Crystal record: AgHg2InSe3S (Cm)

AgHg2InSe3S was derived from AgHg2InS4 (I-42m) by replacing 75% of the S by Se in an ordered pattern.

We optimised the atoms and lattice with plane-wave r2SCAN in VASP, keeping the symmetry. For comparison we relaxed it with PBEsol (VASP), the machine-learned potential PET-MAD-S 1.6 and mBEEF (VASP).

Computing times, on virtual CPUs of a shared Intel Xeon server
Method | k-points | One run
r2SCAN (VASP) | 6×6×6 | not given
r2SCAN (GPAW) | 6×6×6 | 11 min on 8 CPUs
PBEsol (VASP) | 6×6×6 | not given
SCAN (VASP) | 6×6×6 | not given
mBEEF (VASP) | 6×6×6 | not given
SCAN0 (VASP) | 3×3×3 | not given
HSE06 (VASP) | 3×3×3 | not given
PET-MAD-S 1.6 | n/a | under 1 s on 1 CPU
One run is the wall time to compute the 8-atom cell from scratch, at fixed geometry with those k-points, plus any analysis of its bands, orbitals and charges, which differs between methods.

The formation energy's elemental references include the S8 molecule. mBEEF is a meta-GGA that was fitted to molecules, solids and adsorption together.

{"space_group": "Cm (No. 8)", "abc_angstrom": [8.639, 8.62, 7.361], "angles": [90, 125.42, 90], "sites": [["Se", "4b", 0.3728, 0.2505, 0.758], ["Se", "2a", 0.8667, 0, 0.2344], ["S", "2a", 0.3841, 0, 0.2471], ["Ag", "2a", 0.0287, 0, 0.0149], ["In", "2a", 0.4958, 0, 0.0007], ["Hg", "4b", 0.4895, 0.2472, 0.4935]]}

In has 1 S at 2.50 and 3 Se at 2.60 to 2.62 Å; Ag has 1 S at 2.50 and 3 Se at 2.66 to 2.68 Å; Hg has 1 S at 2.60 and 3 Se at 2.66 to 2.70 Å.

Property | r2SCAN | PBEsol | PET-MAD-S 1.6 | mBEEF
Formation energy (eV/atom) | −0.385 | −0.288 | −0.393 | −0.338
Volume per atom (Å³) | 27.92 | 27.22 | 27.85 | 28.11
Bulk modulus (GPa) | n/a | n/a | 44 | n/a

It has no band gap in r2SCAN.

At 0 K, PET-MAD-S 1.6 finds no imaginary vibration in a supercell of 64 atoms.